Computed properties of Nb3WMo2Co7 (R3m)

The starting structure is that of Mo6Co7 (R-3m), with 1/2 of the Mo replaced by Nb and 1/6 of the Mo replaced by W in one ordered arrangement.

We optimised the atoms and lattice with plane-wave r2SCAN in our DFT code, keeping the symmetry. For comparison we relaxed it with the hybrid HSE06 (our DFT code), PBEsol (our DFT code) and the machine-learned potential PET-OMat-S.

Computing times, on virtual CPUs of a shared AMD EPYC server
Method | k-points | One run
r2SCAN (our DFT code) | 7×7×7 | 2.7 min on 1 CPU
PBEsol (our DFT code) | 7×7×7 | 1.7 min on 1 CPU
LAK (VASP) | 7×7×7 | not given
HSE06 (our DFT code) | 7×7×7 | 1.7 min on 12 CPUs
HSEsol (our DFT code) | 7×7×7 | 2.3 min on 12 CPUs
PET-OMat-S | n/a | under 1 s on 1 CPU
One run is the wall time to compute the 13-atom cell from scratch, at fixed geometry with those k-points, plus any analysis of its bands, orbitals and charges, which differs between methods.

The properties listed below are for a state with no moment on Co. HSE06 tends to make a metal's bands too wide and its moments too large, so a GGA is often nearer to measurement. The density of states is a broadened average over interpolated bands, and can be 20% or more from the value at the Fermi level itself. The k-mesh alone can make changes of about 3% in the density of states, so its trend here is hardly resolved.

The crystal is trigonal (R3m). Its primitive cell in extended XYZ format, in Å:
13
Lattice="2.3849 4.1307 0 -2.3849 4.1307 0 0 -2.7538 8.5139" pbc="T T T"
Co 1.194 4.818 1.929
Co 1.188 0.686 6.589
Co 0 0 0.006
Co -1.194 4.818 1.929
Co -1.188 0.686 6.589
Co 0 -1.372 6.589
Co 0 6.886 1.929
Nb 0 0 4.214
Nb 0 5.508 4.299
Nb 0 2.754 8.15
Mo 0 2.754 5.488
Mo 0 2.754 3.007
W 0 2.754 0.366

Property | r2SCAN | HSE06 | PBEsol | PET-OMat-S
Formation energy (eV/atom) | 0.026 | 0.366 | −0.149 | −0.098
Volume per atom (Å³) | 12.90 | 12.77 | 12.72 | 13.19
Bulk modulus (GPa) | 267 | n/a | 272 | 213
Density of states within 0.4 eV of E_F (states/eV per atom) | 1.18 | 0.67 | 1.24 | n/a
Shear modulus (GPa) | 130 | n/a | 131 | 98
Debye temperature from elasticity (K) | 497 | n/a | 498 | 433
Highest phonon at Γ (cm⁻¹) | n/a | n/a | 358 | 346

It has no band gap in r2SCAN. It has none in HSE06 or HSEsol either.

At 0 K, PBEsol finds no imaginary vibration at the zone centre. In r2SCAN it is unstable against its elements.